Relaxed structures from a DFT study of B on W's site in WSe2 (P63/mmc)

They can include metastable forms and reference structures, such as a clean host or a free molecule. Learned potentials proposed many of the starting structures, and made any amorphous part.

A periodic cell (BSe76W37, charge -1, atomic moments summing to 1.7 μB), relaxed in r2SCAN+rVV10:
114
Lattice="-11.5501 -8.5737 0 -13.2001 5.7158 0 -6.6001 0 -13.1509" pbc="T T T"
Se -16.375 -7.64 -11.612
Se -24.73 -4.759 -11.557
Se -26.325 -1.904 -11.596
Se -9.949 -1.921 -11.598
Se -14.869 0.946 -11.553
Se -8.377 0.928 -11.62
Se -24.754 0.961 -11.558
Se -21.447 0.959 -11.562
Se -11.618 0.95 -11.597
Se -19.797 3.828 -11.618
Se -16.454 3.792 -11.596
Se -21.404 -4.725 -11.528
Se -14.887 -4.729 -11.527
Se -23.067 -1.889 -11.547
Se -19.759 -1.936 -11.519
Se -16.533 -1.942 -11.515
Se -13.23 -1.899 -11.547
Se -18.143 0.944 -11.536
Se -18.152 -5.366 -10.863
W -8.283 -0.956 -9.989
W -18.115 4.763 -9.985
W -14.748 -6.665 -9.942
W -26.386 -3.793 -9.912
W -23.092 -3.796 -9.888
W -13.195 -3.803 -9.886
W -24.726 -0.944 -9.891
W -21.424 -0.932 -9.877
W -14.872 -0.939 -9.87
W -11.565 -0.936 -9.909
W -23.106 1.92 -9.904
W -19.803 1.943 -9.916
W -16.492 1.926 -9.891
W -13.217 1.904 -9.894
W -9.996 1.912 -9.945
W -19.828 -3.742 -9.772
W -16.466 -3.746 -9.771
W -18.148 -0.953 -9.847
B -18.149 -6.356 -9.03
Se -16.547 -7.51 -8.382
Se -8.197 1.063 -8.387
Se -9.885 -1.865 -8.26
Se -19.799 3.889 -8.309
Se -16.511 3.86 -8.253
Se -21.484 -4.778 -8.215
Se -14.808 -4.781 -8.214
Se -11.535 -4.747 -8.228
Se -26.371 -1.905 -8.227
Se -23.084 -1.887 -8.223
Se -13.195 -1.892 -8.229
Se -21.442 0.998 -8.238
Se -18.162 1.002 -8.231
Se -14.855 0.976 -8.218
Se -11.569 0.954 -8.228
Se -13.205 3.823 -8.237
Se -19.814 -1.829 -8.148
Se -16.484 -1.838 -8.146
Se -18.151 -4.612 -7.971
Se -18.15 -6.666 -4.959
Se -14.851 -6.67 -4.96
Se -11.549 -6.672 -4.959
Se -23.1 -3.809 -4.958
Se -13.2 -3.813 -4.959
Se -9.899 -3.81 -4.963
Se -21.451 -0.952 -4.955
Se -18.149 -0.952 -4.955
Se -14.846 -0.953 -4.957
Se -11.55 -0.955 -4.961
Se -8.249 -0.95 -4.964
Se -4.952 -0.949 -4.964
Se -19.8 1.906 -4.962
Se -16.5 1.906 -4.961
Se -13.2 1.907 -4.961
Se -9.9 1.904 -4.961
Se -14.851 4.766 -4.959
Se -19.807 -3.806 -4.95
Se -16.492 -3.807 -4.95
W -13.201 -7.62 -3.293
W -21.453 -4.765 -3.292
W -18.149 -4.76 -3.295
W -14.846 -4.766 -3.291
W -11.548 -4.765 -3.3
W -8.251 -4.761 -3.295
W -23.099 -1.904 -3.29
W -19.801 -1.901 -3.29
W -16.495 -1.902 -3.29
W -13.197 -1.908 -3.293
W -9.899 -1.906 -3.297
W -6.601 -1.904 -3.299
W -18.15 0.955 -3.296
W -14.848 0.953 -3.296
W -11.55 0.951 -3.297
W -8.251 0.953 -3.296
W -4.95 0.954 -3.296
W -16.501 3.812 -3.298
W -13.2 3.812 -3.296
Se -14.851 -6.67 -1.629
Se -11.55 -6.667 -1.628
Se -23.1 -3.81 -1.628
Se -19.802 -3.81 -1.629
Se -16.497 -3.81 -1.628
Se -13.193 -3.816 -1.628
Se -9.904 -3.812 -1.631
Se -6.6 -3.809 -1.632
Se -14.844 -0.951 -1.628
Se -11.548 -0.954 -1.632
Se -8.251 -0.953 -1.633
Se -4.952 -0.952 -1.634
Se -21.451 -0.949 -1.626
Se -18.147 -0.95 -1.63
Se -16.499 1.906 -1.635
Se -13.198 1.906 -1.633
Se -9.902 1.901 -1.632
Se -6.602 1.908 -1.633
Se -14.852 4.763 -1.631

A periodic cell (BSe76W37, charge +1), relaxed in r2SCAN+rVV10:
114
Lattice="-11.5501 -8.5737 0 -13.2001 5.7158 0 -6.6001 0 -13.1509" pbc="T T T"
Se -8.39 0.879 -11.764
Se -9.942 -1.951 -11.573
Se -11.612 0.95 -11.579
Se -24.757 -4.753 -11.485
Se -21.45 -4.724 -11.494
Se -23.117 -1.895 -11.483
Se -19.811 -1.867 -11.482
Se -16.526 -1.929 -11.455
Se -13.218 -1.929 -11.475
Se -24.788 0.943 -11.474
Se -14.861 0.946 -11.489
Se -21.464 0.962 -11.487
Se -18.153 0.951 -11.477
Se -19.776 3.804 -11.493
Se -16.482 3.797 -11.481
Se -16.591 -7.637 -11.37
Se -18.216 -4.819 -11.372
Se -14.918 -4.8 -11.382
Se -26.437 -1.907 -11.445
B -18.397 -6.802 -10.771
W -8.304 -0.999 -9.936
W -11.517 -0.926 -9.866
W -9.975 1.893 -9.939
W -26.4 -3.828 -9.799
W -23.101 -3.802 -9.817
W -13.222 -3.826 -9.789
W -19.834 -3.712 -9.769
W -24.749 -0.95 -9.805
W -21.47 -0.93 -9.816
W -18.164 -0.936 -9.798
W -14.855 -0.946 -9.818
W -23.121 1.927 -9.834
W -19.807 1.914 -9.818
W -16.493 1.898 -9.812
W -13.185 1.896 -9.839
W -18.095 4.698 -9.768
W -14.833 -6.706 -9.71
W -16.525 -3.764 -9.714
Se -7.653 1.308 -8.935
Se -21.448 -4.808 -8.187
Se -13.172 -1.879 -8.175
Se -6.648 -1.869 -8.184
Se -9.881 -1.846 -8.186
Se -21.474 0.981 -8.161
Se -14.825 0.951 -8.157
Se -11.49 0.951 -8.186
Se -13.182 3.791 -8.156
Se -16.419 -7.703 -8.105
Se -14.861 -4.761 -8.083
Se -11.546 -4.752 -8.144
Se -18.187 -4.632 -8.107
Se -26.345 -1.934 -8.109
Se -23.1 -1.904 -8.143
Se -19.835 -1.825 -8.113
Se -16.492 -1.835 -8.112
Se -18.16 0.976 -8.144
Se -16.458 3.757 -8.11
Se -18.156 -6.667 -4.923
Se -14.851 -6.67 -4.923
Se -11.548 -6.667 -4.915
Se -23.094 -3.81 -4.92
Se -19.799 -3.808 -4.918
Se -16.501 -3.805 -4.92
Se -13.195 -3.808 -4.918
Se -9.898 -3.808 -4.913
Se -21.452 -0.951 -4.913
Se -18.152 -0.953 -4.913
Se -14.848 -0.954 -4.915
Se -11.547 -0.952 -4.914
Se -4.954 -0.956 -4.923
Se -8.252 -0.947 -4.916
Se -19.804 1.905 -4.915
Se -16.501 1.899 -4.917
Se -13.196 1.902 -4.919
Se -9.895 1.903 -4.917
Se -14.848 4.763 -4.92
W -13.201 -7.622 -3.256
W -21.447 -4.764 -3.254
W -18.149 -4.761 -3.257
W -14.849 -4.759 -3.261
W -11.549 -4.762 -3.252
W -23.099 -1.906 -3.252
W -19.802 -1.905 -3.251
W -16.5 -1.903 -3.251
W -13.198 -1.905 -3.252
W -6.603 -1.906 -3.253
W -18.153 0.952 -3.251
W -14.848 0.952 -3.254
W -11.547 0.953 -3.252
W -4.954 0.951 -3.263
W -16.502 3.808 -3.261
W -13.194 3.808 -3.26
W -8.252 -4.763 -3.249
W -9.899 -1.904 -3.249
W -8.249 0.953 -3.249
Se -14.858 -6.664 -1.604
Se -11.551 -6.67 -1.592
Se -23.097 -3.812 -1.59
Se -19.798 -3.81 -1.589
Se -16.496 -3.81 -1.592
Se -13.2 -3.811 -1.59
Se -9.902 -3.81 -1.584
Se -6.602 -3.81 -1.585
Se -21.453 -0.953 -1.584
Se -18.152 -0.952 -1.586
Se -14.849 -0.951 -1.588
Se -11.55 -0.951 -1.586
Se -8.249 -0.953 -1.585
Se -4.95 -0.953 -1.597
Se -16.499 1.905 -1.594
Se -13.198 1.908 -1.592
Se -9.899 1.907 -1.587
Se -6.598 1.909 -1.594
Se -14.848 4.754 -1.603

A periodic cell (BSe76W37, atomic moments summing to 0.9 μB), relaxed in r2SCAN+rVV10:
114
Lattice="-11.5501 -8.5737 0 -13.2001 5.7158 0 -6.6001 0 -13.1509" pbc="T T T"
Se -8.364 0.869 -11.758
Se -9.935 -1.959 -11.557
Se -11.596 0.925 -11.565
Se -24.757 -4.783 -11.49
Se -21.455 -4.727 -11.513
Se -16.524 -1.952 -11.458
Se -13.221 -1.958 -11.477
Se -26.434 -1.928 -11.452
Se -23.118 -1.912 -11.487
Se -19.809 -1.885 -11.49
Se -24.794 0.925 -11.477
Se -21.468 0.943 -11.494
Se -18.148 0.926 -11.477
Se -14.855 0.916 -11.495
Se -19.765 3.762 -11.516
Se -16.478 3.772 -11.49
Se -16.589 -7.664 -11.363
Se -18.216 -4.838 -11.366
Se -14.932 -4.829 -11.376
B -18.379 -6.813 -10.757
W -11.532 -0.956 -9.864
W -8.248 -1.017 -9.94
W -9.945 1.907 -9.942
W -13.227 -3.851 -9.789
W -26.396 -3.848 -9.807
W -23.103 -3.825 -9.829
W -19.86 -3.733 -9.783
W -24.752 -0.972 -9.809
W -18.162 -0.963 -9.802
W -14.855 -0.973 -9.819
W -21.465 -0.949 -9.825
W -23.125 1.902 -9.838
W -19.811 1.895 -9.827
W -16.479 1.874 -9.819
W -13.187 1.868 -9.843
W -18.112 4.647 -9.784
W -14.829 -6.742 -9.711
W -16.534 -3.781 -9.711
Se -7.65 1.284 -8.917
Se -21.453 -4.816 -8.183
Se -23.097 -1.926 -8.155
Se -13.177 -1.908 -8.173
Se -9.868 -1.861 -8.205
Se -14.821 0.927 -8.159
Se -11.48 0.938 -8.2
Se -21.475 0.96 -8.169
Se -18.156 0.954 -8.157
Se -19.841 3.812 -8.176
Se -13.181 3.767 -8.167
Se -16.419 -7.74 -8.119
Se -14.869 -4.791 -8.086
Se -11.547 -4.774 -8.147
Se -18.2 -4.647 -8.11
Se -26.34 -1.961 -8.112
Se -19.835 -1.851 -8.121
Se -16.495 -1.855 -8.11
Se -16.458 3.738 -8.122
Se -18.154 -6.666 -4.929
Se -14.85 -6.67 -4.929
Se -11.548 -6.668 -4.922
Se -23.095 -3.809 -4.925
Se -19.801 -3.807 -4.923
Se -16.503 -3.804 -4.927
Se -13.196 -3.809 -4.925
Se -9.899 -3.808 -4.922
Se -21.452 -0.951 -4.92
Se -18.152 -0.951 -4.919
Se -14.847 -0.953 -4.922
Se -11.546 -0.953 -4.924
Se -4.953 -0.955 -4.93
Se -8.25 -0.947 -4.924
Se -19.802 1.904 -4.923
Se -16.501 1.901 -4.924
Se -13.195 1.903 -4.926
Se -9.894 1.903 -4.924
Se -14.848 4.764 -4.926
W -13.201 -7.621 -3.261
W -21.448 -4.764 -3.259
W -18.15 -4.76 -3.263
W -14.85 -4.759 -3.267
W -11.549 -4.762 -3.259
W -8.252 -4.763 -3.256
W -23.099 -1.906 -3.257
W -19.803 -1.904 -3.255
W -16.5 -1.902 -3.258
W -13.197 -1.904 -3.26
W -9.899 -1.904 -3.258
W -6.602 -1.906 -3.261
W -18.152 0.953 -3.257
W -14.847 0.953 -3.261
W -11.546 0.952 -3.26
W -8.248 0.954 -3.256
W -4.953 0.952 -3.269
W -16.502 3.808 -3.266
W -13.195 3.809 -3.264
Se -14.857 -6.664 -1.608
Se -11.551 -6.67 -1.596
Se -23.098 -3.812 -1.594
Se -19.799 -3.81 -1.594
Se -16.498 -3.809 -1.598
Se -13.201 -3.811 -1.597
Se -9.902 -3.811 -1.592
Se -6.603 -3.81 -1.593
Se -21.454 -0.952 -1.589
Se -18.151 -0.951 -1.592
Se -14.848 -0.95 -1.595
Se -11.549 -0.952 -1.594
Se -8.249 -0.953 -1.593
Se -4.95 -0.953 -1.602
Se -16.499 1.906 -1.599
Se -13.197 1.906 -1.598
Se -9.899 1.905 -1.594
Se -6.597 1.908 -1.598
Se -14.849 4.755 -1.607

A periodic cell (BSe76W37, charge -3), relaxed in r2SCAN+rVV10:
114
Lattice="-11.5501 -8.5737 0 -13.2001 5.7158 0 -6.6001 0 -13.1509" pbc="T T T"
Se -16.402 -7.709 -11.654
Se -18.179 -4.633 -11.652
Se -24.728 -4.785 -11.557
Se -14.857 -4.766 -11.618
Se -26.36 -1.929 -11.615
Se -23.088 -1.909 -11.566
Se -16.497 -1.861 -11.611
Se -19.82 -1.847 -11.604
Se -14.822 0.944 -11.564
Se -24.746 0.96 -11.573
Se -21.469 0.978 -11.557
Se -18.15 0.976 -11.567
Se -16.455 3.771 -11.609
Se -21.452 -4.813 -11.543
Se -13.183 -1.893 -11.549
Se -9.878 -1.848 -11.532
Se -11.485 0.947 -11.529
Se -19.847 3.836 -11.547
Se -19.305 -7.334 -10.931
W -14.805 -6.677 -9.993
W -16.486 -3.766 -9.99
W -19.866 -3.724 -9.953
W -18.107 4.665 -9.958
W -26.395 -3.822 -9.923
W -23.093 -3.811 -9.896
W -13.219 -3.826 -9.924
W -24.751 -0.967 -9.916
W -14.865 -0.95 -9.902
W -21.448 -0.929 -9.902
W -18.155 -0.944 -9.926
W -11.543 -0.948 -9.861
W -23.122 1.926 -9.891
W -19.808 1.916 -9.898
W -16.47 1.905 -9.906
W -13.185 1.88 -9.884
W -8.269 -1.005 -9.789
W -9.953 1.918 -9.785
B -18.417 -6.822 -9.1
Se -16.619 -7.606 -8.444
Se -18.197 -4.874 -8.44
Se -14.894 -4.79 -8.305
Se -11.577 -4.777 -8.254
Se -26.427 -1.907 -8.265
Se -16.524 -1.93 -8.259
Se -18.142 0.951 -8.253
Se -21.445 -4.709 -8.218
Se -23.107 -1.895 -8.243
Se -19.797 -1.88 -8.241
Se -13.225 -1.932 -8.242
Se -9.94 -1.945 -8.168
Se -14.853 0.941 -8.231
Se -11.599 0.937 -8.162
Se -21.46 0.963 -8.236
Se -19.751 3.791 -8.223
Se -16.48 3.805 -8.24
Se -13.203 3.813 -8.243
Se -8.347 0.894 -8.008
Se -18.148 -6.668 -4.976
Se -14.852 -6.671 -4.98
Se -11.545 -6.666 -4.972
Se -23.1 -3.808 -4.971
Se -19.801 -3.81 -4.975
Se -16.501 -3.813 -4.982
Se -13.199 -3.813 -4.975
Se -9.902 -3.812 -4.969
Se -21.453 -0.953 -4.971
Se -18.152 -0.952 -4.978
Se -14.848 -0.952 -4.977
Se -11.549 -0.956 -4.969
Se -8.249 -0.959 -4.967
Se -4.948 -0.951 -4.979
Se -19.801 1.903 -4.974
Se -16.501 1.908 -4.975
Se -13.2 1.909 -4.97
Se -9.903 1.909 -4.966
Se -14.846 4.766 -4.974
W -13.198 -7.618 -3.311
W -21.452 -4.76 -3.303
W -18.149 -4.763 -3.31
W -14.851 -4.765 -3.312
W -11.552 -4.763 -3.3
W -8.25 -4.764 -3.306
W -23.1 -1.905 -3.3
W -19.802 -1.904 -3.308
W -16.5 -1.907 -3.314
W -13.202 -1.909 -3.306
W -9.9 -1.909 -3.301
W -6.594 -1.907 -3.306
W -18.149 0.953 -3.309
W -14.851 0.954 -3.308
W -11.553 0.952 -3.304
W -8.247 0.953 -3.309
W -4.948 0.952 -3.308
W -16.499 3.814 -3.308
W -13.199 3.814 -3.304
Se -14.846 -6.669 -1.641
Se -11.551 -6.668 -1.632
Se -23.099 -3.808 -1.632
Se -19.798 -3.81 -1.64
Se -16.498 -3.81 -1.644
Se -13.205 -3.814 -1.636
Se -9.902 -3.812 -1.631
Se -6.598 -3.811 -1.639
Se -21.449 -0.954 -1.634
Se -18.148 -0.954 -1.646
Se -14.854 -0.953 -1.645
Se -11.553 -0.955 -1.638
Se -8.246 -0.953 -1.641
Se -4.948 -0.951 -1.639
Se -16.5 1.908 -1.642
Se -13.202 1.907 -1.638
Se -9.899 1.903 -1.641
Se -6.597 1.907 -1.641
Se -14.85 4.771 -1.639

A periodic cell (BSe76W37, charge -2, atomic moments summing to 0.8 μB), relaxed in r2SCAN+rVV10:
114
Lattice="-11.5501 -8.5737 0 -13.2001 5.7158 0 -6.6001 0 -13.1509" pbc="T T T"
Se -16.4 -7.715 -11.617
Se -14.877 -4.773 -11.599
Se -18.187 -4.624 -11.61
Se -26.338 -1.939 -11.603
Se -19.826 -1.846 -11.581
Se -16.493 -1.835 -11.599
Se -24.748 0.964 -11.558
Se -16.46 3.765 -11.587
Se -24.73 -4.787 -11.54
Se -21.462 -4.799 -11.534
Se -23.091 -1.904 -11.546
Se -13.18 -1.889 -11.537
Se -9.863 -1.844 -11.505
Se -14.816 0.948 -11.547
Se -21.473 0.977 -11.541
Se -18.152 0.975 -11.547
Se -11.472 0.956 -11.504
Se -19.84 3.824 -11.538
Se -19.26 -7.306 -10.883
W -14.809 -6.727 -9.99
W -16.532 -3.742 -9.986
W -26.393 -3.821 -9.904
W -23.1 -3.809 -9.877
W -13.221 -3.822 -9.913
W -19.888 -3.728 -9.921
W -24.756 -0.954 -9.899
W -14.855 -0.952 -9.888
W -21.453 -0.924 -9.882
W -18.151 -0.942 -9.905
W -23.122 1.924 -9.871
W -19.81 1.911 -9.88
W -16.472 1.9 -9.888
W -13.179 1.885 -9.866
W -18.122 4.65 -9.927
W -8.232 -0.998 -9.774
W -11.537 -0.945 -9.847
W -9.93 1.947 -9.77
B -18.389 -6.806 -9.048
Se -16.606 -7.631 -8.394
Se -18.213 -4.848 -8.392
Se -14.926 -4.806 -8.328
Se -11.585 -4.767 -8.234
Se -21.463 -4.702 -8.187
Se -26.425 -1.912 -8.246
Se -23.113 -1.891 -8.226
Se -19.801 -1.874 -8.22
Se -16.521 -1.922 -8.239
Se -13.218 -1.934 -8.227
Se -9.924 -1.934 -8.161
Se -18.145 0.949 -8.234
Se -14.845 0.941 -8.216
Se -11.581 0.944 -8.155
Se -21.466 0.963 -8.215
Se -19.754 3.774 -8.193
Se -16.477 3.798 -8.222
Se -13.206 3.812 -8.223
Se -8.334 0.903 -7.983
Se -18.146 -6.667 -4.957
Se -14.853 -6.67 -4.963
Se -11.546 -6.666 -4.958
Se -23.101 -3.809 -4.956
Se -19.8 -3.811 -4.959
Se -16.501 -3.813 -4.963
Se -13.202 -3.814 -4.96
Se -9.901 -3.81 -4.954
Se -21.452 -0.954 -4.956
Se -18.15 -0.952 -4.961
Se -14.848 -0.951 -4.961
Se -11.55 -0.954 -4.955
Se -8.249 -0.958 -4.951
Se -4.95 -0.951 -4.961
Se -19.801 1.903 -4.957
Se -16.5 1.908 -4.958
Se -13.2 1.909 -4.956
Se -9.903 1.908 -4.952
Se -14.849 4.764 -4.958
W -13.198 -7.619 -3.299
W -21.451 -4.76 -3.29
W -18.148 -4.762 -3.293
W -14.851 -4.765 -3.296
W -11.552 -4.763 -3.29
W -8.25 -4.764 -3.292
W -23.1 -1.906 -3.288
W -19.8 -1.905 -3.294
W -16.499 -1.907 -3.299
W -13.202 -1.908 -3.294
W -9.901 -1.906 -3.289
W -6.596 -1.906 -3.291
W -18.149 0.954 -3.295
W -14.85 0.954 -3.294
W -11.552 0.953 -3.291
W -8.247 0.953 -3.294
W -4.947 0.952 -3.292
W -16.5 3.814 -3.293
W -13.2 3.814 -3.291
Se -14.844 -6.671 -1.629
Se -11.551 -6.669 -1.624
Se -23.101 -3.809 -1.622
Se -19.799 -3.81 -1.629
Se -16.498 -3.809 -1.63
Se -13.204 -3.813 -1.627
Se -9.902 -3.811 -1.624
Se -6.599 -3.812 -1.628
Se -21.449 -0.955 -1.624
Se -18.147 -0.953 -1.634
Se -14.852 -0.952 -1.632
Se -11.553 -0.953 -1.627
Se -8.247 -0.952 -1.629
Se -4.949 -0.952 -1.625
Se -16.499 1.908 -1.629
Se -13.202 1.908 -1.626
Se -9.899 1.903 -1.629
Se -6.597 1.906 -1.628
Se -14.85 4.771 -1.627

A periodic cell (BSe76W37, charge -1, atomic moments summing to 1.7 μB), relaxed in r2SCAN+rVV10:
114
Lattice="-11.5501 -8.5737 0 -13.2001 5.7158 0 -6.6001 0 -13.1509" pbc="T T T"
Se -21.527 -4.675 -11.58
Se -9.967 -1.894 -11.583
Se -11.631 0.974 -11.573
Se -8.35 0.979 -11.636
Se -16.455 -7.659 -11.489
Se -24.779 -4.748 -11.527
Se -26.396 -1.894 -11.516
Se -23.127 -1.864 -11.528
Se -19.818 -1.898 -11.516
Se -16.547 -1.915 -11.499
Se -13.245 -1.902 -11.514
Se -24.795 0.978 -11.515
Se -21.481 0.989 -11.538
Se -18.172 0.963 -11.522
Se -14.877 0.954 -11.525
Se -19.788 3.85 -11.547
Se -16.473 3.787 -11.536
Se -14.921 -4.772 -11.439
Se -18.162 -4.936 -11.314
B -19.278 -6.228 -10.217
W -26.404 -3.805 -9.854
W -23.137 -3.778 -9.867
W -8.313 -0.954 -9.949
W -21.475 -0.911 -9.869
W -14.885 -0.933 -9.85
W -11.574 -0.914 -9.883
W -19.824 1.939 -9.881
W -16.509 1.903 -9.857
W -13.226 1.916 -9.865
W -23.132 1.952 -9.875
W -10 1.972 -9.946
W -18.087 4.756 -9.881
W -14.816 -6.707 -9.812
W -19.883 -3.786 -9.834
W -13.232 -3.794 -9.835
W -16.542 -3.741 -9.752
W -24.756 -0.926 -9.849
W -18.18 -0.932 -9.842
Se -7.943 1.168 -8.57
Se -6.626 -1.834 -8.259
Se -16.42 -7.657 -8.175
Se -21.511 -4.754 -8.193
Se -14.876 -4.772 -8.161
Se -11.56 -4.728 -8.19
Se -26.36 -1.911 -8.168
Se -23.108 -1.874 -8.195
Se -19.85 -1.87 -8.19
Se -13.215 -1.872 -8.199
Se -9.908 -1.835 -8.219
Se -21.476 1.002 -8.212
Se -18.19 0.991 -8.199
Se -14.861 0.967 -8.189
Se -11.541 0.982 -8.212
Se -16.492 3.801 -8.185
Se -13.214 3.819 -8.195
Se -18.192 -4.618 -8.096
Se -16.525 -1.827 -8.144
Se -18.147 -6.669 -4.961
Se -14.848 -6.671 -4.96
Se -11.545 -6.67 -4.952
Se -23.097 -3.811 -4.953
Se -19.802 -3.811 -4.954
Se -16.497 -3.809 -4.957
Se -13.197 -3.814 -4.954
Se -9.896 -3.81 -4.953
Se -21.448 -0.954 -4.952
Se -18.149 -0.953 -4.953
Se -14.843 -0.954 -4.951
Se -11.547 -0.955 -4.953
Se -8.246 -0.951 -4.956
Se -4.951 -0.956 -4.96
Se -19.798 1.903 -4.954
Se -16.498 1.903 -4.952
Se -13.196 1.905 -4.953
Se -9.892 1.903 -4.956
Se -14.848 4.763 -4.952
W -13.198 -7.62 -3.29
W -21.449 -4.765 -3.289
W -18.148 -4.763 -3.296
W -14.847 -4.764 -3.292
W -11.546 -4.765 -3.29
W -8.248 -4.765 -3.288
W -23.094 -1.907 -3.287
W -19.799 -1.906 -3.288
W -16.496 -1.905 -3.291
W -13.195 -1.909 -3.287
W -9.896 -1.906 -3.289
W -6.598 -1.907 -3.291
W -18.149 0.952 -3.289
W -14.845 0.952 -3.288
W -11.545 0.951 -3.29
W -8.244 0.952 -3.29
W -4.948 0.951 -3.297
W -16.5 3.81 -3.291
W -13.195 3.811 -3.289
Se -14.852 -6.668 -1.631
Se -11.545 -6.671 -1.626
Se -23.095 -3.81 -1.621
Se -19.798 -3.813 -1.626
Se -16.499 -3.811 -1.63
Se -13.196 -3.817 -1.623
Se -9.899 -3.813 -1.623
Se -6.599 -3.813 -1.624
Se -21.448 -0.954 -1.619
Se -18.147 -0.954 -1.626
Se -14.845 -0.954 -1.624
Se -11.546 -0.954 -1.625
Se -8.247 -0.954 -1.626
Se -4.95 -0.952 -1.629
Se -16.497 1.904 -1.627
Se -13.195 1.906 -1.626
Se -9.895 1.903 -1.626
Se -6.595 1.907 -1.63
Se -14.849 4.763 -1.628

A periodic cell (BSe36W17, charge -1, atomic moments summing to 1.7 μB), relaxed in r2SCAN+rVV10:
54
Lattice="9.9001 0 0 4.95 8.5737 0 0 0 13.1509" pbc="T T T"
Se 4.964 0.952 1.607
Se 3.24 3.772 1.644
Se 6.504 3.846 1.573
Se 9.857 3.786 1.619
Se 8.244 6.667 1.612
Se 11.532 6.711 1.574
Se 1.671 0.92 1.678
Se 8.358 1.04 1.733
Se 4.937 6.708 1.656
B 8.892 2.53 3.139
W 8.17 4.757 3.244
W 3.328 1.833 3.307
W 6.552 1.955 3.277
W 4.891 4.769 3.282
W 11.513 4.834 3.25
W 6.64 7.606 3.304
W 9.904 7.616 3.281
W 13.132 7.594 3.305
Se 9.889 3.606 4.731
Se 8.322 0.99 4.857
Se 3.231 3.794 4.919
Se 8.271 6.613 4.945
Se 4.933 6.689 4.94
Se 1.742 0.884 5.004
Se 4.993 0.943 4.968
Se 6.54 3.843 4.961
Se 11.512 6.661 4.978
Se 3.311 1.894 8.186
Se 6.615 1.895 8.188
Se 9.914 1.894 8.189
Se 8.263 4.748 8.189
Se 11.555 4.75 8.191
Se 4.956 4.752 8.191
Se 6.61 7.607 8.186
Se 9.909 7.611 8.194
Se 13.211 7.614 8.189
W 1.669 0.942 9.85
W 8.268 0.948 9.854
W 4.965 0.951 9.853
W 3.311 3.8 9.854
W 6.614 3.803 9.853
W 9.914 3.801 9.857
W 4.965 6.663 9.854
W 8.261 6.659 9.853
W 11.566 6.662 9.854
Se 3.308 1.89 11.522
Se 6.614 1.894 11.519
Se 9.917 1.89 11.518
Se 4.957 4.751 11.516
Se 8.259 4.751 11.518
Se 11.558 4.752 11.518
Se 6.611 7.611 11.519
Se 9.909 7.611 11.514
Se 13.212 7.613 11.518

A periodic cell (BSe76W37, charge +1), relaxed in r2SCAN+rVV10:
114
Lattice="-11.5501 -8.5737 0 -13.2001 5.7158 0 -6.6001 0 -13.1509" pbc="T T T"
Se -8.274 0.868 -11.652
Se -11.543 0.943 -11.572
Se -19.746 3.733 -11.585
Se -24.73 -4.73 -11.512
Se -21.398 -4.719 -11.549
Se -9.897 -1.954 -11.548
Se -26.426 -1.884 -11.465
Se -23.093 -1.873 -11.511
Se -16.46 -1.851 -11.494
Se -13.177 -1.913 -11.493
Se -19.788 -1.783 -11.529
Se -24.766 0.957 -11.488
Se -21.454 0.968 -11.507
Se -18.109 0.979 -11.508
Se -14.809 0.991 -11.515
Se -16.487 3.853 -11.498
Se -14.89 -4.776 -11.381
Se -18.153 -4.647 -11.441
Se -16.64 -7.496 -11.319
B -18.326 -7.837 -10.242
W -23.056 -3.784 -9.864
W -19.744 -3.667 -9.891
W -8.195 -1.039 -9.934
W -11.492 -0.936 -9.865
W -13.134 1.928 -9.864
W -9.89 1.915 -9.95
W -26.377 -3.795 -9.823
W -13.184 -3.8 -9.796
W -16.505 -3.687 -9.751
W -24.729 -0.939 -9.822
W -21.445 -0.919 -9.839
W -18.12 -0.901 -9.833
W -14.798 -0.901 -9.838
W -23.1 1.909 -9.834
W -19.783 1.912 -9.849
W -16.456 1.935 -9.843
W -18.177 4.723 -9.823
W -14.809 -6.703 -9.698
Se -7.863 1.189 -8.568
Se -21.363 -4.767 -8.258
Se -23.065 -1.903 -8.17
Se -13.145 -1.861 -8.174
Se -9.84 -1.865 -8.195
Se -19.78 -1.835 -8.161
Se -21.439 0.973 -8.172
Se -18.117 0.995 -8.176
Se -14.783 1.004 -8.182
Se -11.446 0.973 -8.215
Se -19.804 3.801 -8.162
Se -16.482 3.811 -8.164
Se -13.139 3.821 -8.188
Se -16.389 -7.679 -8.086
Se -11.526 -4.752 -8.145
Se -14.845 -4.733 -8.109
Se -18.111 -4.587 -8.141
Se -26.312 -1.924 -8.117
Se -16.446 -1.776 -8.139
Se -18.152 -6.664 -4.941
Se -14.853 -6.669 -4.94
Se -11.552 -6.666 -4.94
Se -23.098 -3.81 -4.944
Se -19.802 -3.809 -4.94
Se -16.503 -3.806 -4.94
Se -13.203 -3.809 -4.94
Se -9.901 -3.806 -4.939
Se -21.453 -0.95 -4.939
Se -18.152 -0.953 -4.938
Se -14.85 -0.953 -4.941
Se -11.547 -0.952 -4.94
Se -4.957 -0.954 -4.939
Se -8.249 -0.946 -4.938
Se -19.805 1.904 -4.937
Se -16.504 1.903 -4.942
Se -13.197 1.904 -4.945
Se -9.893 1.906 -4.943
Se -14.852 4.763 -4.942
W -13.201 -7.622 -3.278
W -21.451 -4.762 -3.277
W -18.152 -4.759 -3.276
W -14.851 -4.76 -3.277
W -11.551 -4.759 -3.277
W -8.255 -4.763 -3.274
W -23.102 -1.905 -3.279
W -19.804 -1.905 -3.275
W -16.5 -1.902 -3.275
W -13.2 -1.904 -3.278
W -9.9 -1.903 -3.275
W -6.604 -1.906 -3.273
W -18.154 0.952 -3.276
W -14.85 0.953 -3.281
W -11.547 0.954 -3.28
W -8.248 0.957 -3.272
W -4.953 0.952 -3.278
W -16.504 3.808 -3.281
W -13.198 3.809 -3.283
Se -14.852 -6.669 -1.617
Se -11.551 -6.666 -1.616
Se -23.102 -3.808 -1.615
Se -19.804 -3.809 -1.611
Se -16.5 -3.808 -1.613
Se -13.2 -3.808 -1.612
Se -9.904 -3.809 -1.609
Se -6.605 -3.813 -1.61
Se -21.456 -0.953 -1.61
Se -18.153 -0.953 -1.612
Se -4.951 -0.954 -1.614
Se -14.849 -0.949 -1.614
Se -11.551 -0.95 -1.615
Se -8.25 -0.95 -1.61
Se -16.501 1.903 -1.617
Se -13.2 1.905 -1.619
Se -9.901 1.908 -1.612
Se -6.599 1.91 -1.612
Se -14.851 4.757 -1.621
